Relaxed structures: Mg4SSe2Te

In Mg4SSe2Te at 2 GPa, every Mg atom was replaced by Mn, Cd or Hg. Each began in the structure of Mg4SSe2Te, and the atoms and the lattice relaxed at 2 GPa within its symmetry.

Mn4SSe2Te (Pmm2), at 2 GPa, spin-polarized, relaxed in r2SCAN (VASP):
{"group": "Pmm2", "cell": {"a": 4.177, "b": 8.417, "c": 5.818}, "sites": [["Mn", "1c", 0.5, 0, 0.4564], ["Mn", "1d", 0.5, 0.5, 0.5308], ["Mn", "2g", 0, 0.2724, 0.0033], ["S", "1b", 0, 0.5, 0.7489], ["Se", "2h", 0.5, 0.2659, 0.2521], ["Te", "1a", 0, 0, 0.753]]}
